Relaxed structures: CaNi4O8

In CaNi4O8, one Ni atom in 8 (site 1 of 2) was replaced by Pd or Ag. All runs used one cell of 26 atoms, in which the atoms and the lattice relaxed.

Pd substituting for Ni (site 1 of 2) in CaNi4O8 (R-3m), 1 in 8, spin-polarized, relaxed in PBEsol:
{"group": "C2/m", "cell": {"a": 9.968, "b": 5.668, "c": 11.463, "beta": 106.96}, "sites": [["Ca", "4i", 0.25, 0, 0.2532], ["Ni", "2a", 0, 0, 0], ["Ni", "2c", 0, 0, 0.5], ["Ni", "2d", 0, 0.5, 0.5], ["Ni", "4e", 0.25, 0.25, 0], ["Ni", "4f", 0.25, 0.25, 0.5], ["O", "4i", 0.1379, 0.5, 0.4146], ["O", "4i", 0.1389, 0, 0.9192], ["O", "4i", 0.1415, 0.5, 0.9098], ["O", "4i", 0.1459, 0, 0.4111], ["O", "8j", 0.1078, 0.2366, 0.0966], ["O", "8j", 0.1172, 0.2608, 0.5878], ["Pd", "2b", 0, 0.5, 0]]}

Ag substituting for Ni (site 1 of 2) in CaNi4O8 (R-3m), 1 in 8, spin-polarized, relaxed in PBEsol:
{"group": "C2/m", "cell": {"a": 10.152, "b": 5.649, "c": 11.683, "beta": 108.34}, "sites": [["Ag", "2b", 0, 0.5, 0], ["Ca", "4i", 0.2492, 0, 0.2561], ["Ni", "2a", 0, 0, 0], ["Ni", "2c", 0, 0, 0.5], ["Ni", "2d", 0, 0.5, 0.5], ["Ni", "4e", 0.25, 0.25, 0], ["Ni", "4f", 0.25, 0.25, 0.5], ["O", "4i", 0.1374, 0.5, 0.4155], ["O", "4i", 0.1435, 0, 0.9116], ["O", "4i", 0.1461, 0, 0.4108], ["O", "4i", 0.1614, 0.5, 0.9011], ["O", "8j", 0.1177, 0.2563, 0.5841], ["O", "8j", 0.1247, 0.2314, 0.0871]]}

Ag substituting for Ni (site 1 of 2) in CaNi4O8 (R-3m), 1 in 8, spin-polarized, relaxed in r2SCAN:
{"group": "C2/m", "cell": {"a": 10.15, "b": 5.65, "c": 11.78, "beta": 108.23}, "sites": [["Ag", "2c", 0, 0, 0.5], ["Ca", "4i", 0.2452, 0.5, 0.7551], ["Ni", "2a", 0, 0, 0], ["Ni", "2b", 0, 0.5, 0], ["Ni", "2d", 0, 0.5, 0.5], ["Ni", "4e", 0.25, 0.25, 0], ["Ni", "4f", 0.25, 0.25, 0.5], ["O", "4i", 0.1359, 0, 0.916], ["O", "4i", 0.1456, 0.5, 0.9125], ["O", "4i", 0.1479, 0.5, 0.4091], ["O", "4i", 0.1645, 0, 0.4004], ["O", "8j", 0.1209, 0.2362, 0.086], ["O", "8j", 0.123, 0.2638, 0.5843]]}
